NaLiScMnSe4 (P2/m)

This crystal was built from Li2ScMnSe4 (P2/m) by replacing 50% of the Li by Na in an ordered pattern.

Method
Structure relaxed by r2SCAN in our DFT code. Relaxed separately: the hybrid HSE06 (our DFT code) and PBEsol (our DFT code).

Computing times, on virtual CPUs of a shared AMD EPYC server
Method | k-points | One run
r2SCAN (our DFT code) | 6×10×6 | 98 s on 2 CPUs
PBEsol (our DFT code) | 6×10×6 | 1.8 min on 1 CPU
r2SCAN+rVV10 (VASP) | 6×10×6 | not given
M06-SX (VASP) | 3×5×3 | not given
HSE06 (our DFT code) | 5×8×5 | 69 s on 8 CPUs
PBEsol+DMFT (w2dynamics) | 10×6×6 | not given
One run is the wall time to compute the 8-atom cell from scratch, at fixed geometry with those k-points, plus any analysis of its bands, orbitals and charges, which differs between methods. DMFT's k-points and times are for primitive cells, which can have fewer atoms, and one run covers its bands and all the iterations of its loop.

The formation energy's elemental references include antiferromagnetic fcc Mn. HSE06 tends to make a metal's bands too wide and its moments too large, so a GGA is often nearer to measurement. Bulk NaLiScMnSe4 was computed with parallel spins. At its relaxed geometry under PBEsol, the lower of two antiparallel starts ends within 15 meV per magnetic atom, so the true order is left open.

Structure
{"space_group": "P2/m (No. 10)", "abc_angstrom": [6.615, 3.852, 7.036], "angles": [90, 108.38, 90], "sites": [["Na", "1a", 0, 0, 0], ["Li", "1e", 0.5, 0.5, 0], ["Sc", "1g", 0.5, 0, 0.5], ["Mn", "1f", 0, 0.5, 0.5], ["Se", "2m", 0.2416, 0, 0.7255], ["Se", "2n", 0.2525, 0.5, 0.278]]}

Stability
At 0 K, r2SCAN finds no imaginary vibration at the zone centre, though the machine-learned potential PET-OMat-S finds it unstable, with imaginary vibration at the zone centre (down to 50i cm⁻¹). Its r2SCAN energy of mixing from Li2ScMnSe4 and Na2ScMnSe4 in the P2/m structure is +17 meV/atom.

Properties
Property | Method and value
Formation energy (eV/atom) | r2SCAN gives −1.398, HSE06 gives −1.344, PBEsol gives −1.107
Spin moment per atom (μB) | r2SCAN gives 0.50, HSE06 gives 0.50, PBEsol gives 0.50
Volume per atom (Å³) | r2SCAN gives 21.27, HSE06 gives 21.42, PBEsol gives 20.52
Bulk modulus (GPa) | PBEsol gives 48

It has no band gap in r2SCAN, and the states at the Fermi level are mainly Se p and Mn d. It has none in HSE06 either. r2SCAN-L in the program VASP has no result, as it failed a test of convergence. Dynamical mean-field theory (PBEsol+DMFT in w2dynamics; U = 6 eV and J = 0.76 eV on Mn d; a static U of 3 eV on Se p) describes the paramagnet at 600 K. Such results depend on U and J, and some true Mott insulators stay metals. The paramagnet is a bad metal with frozen moments, and no quasiparticles at the Fermi level. It has unscreened d moments of up to 4.1 μB.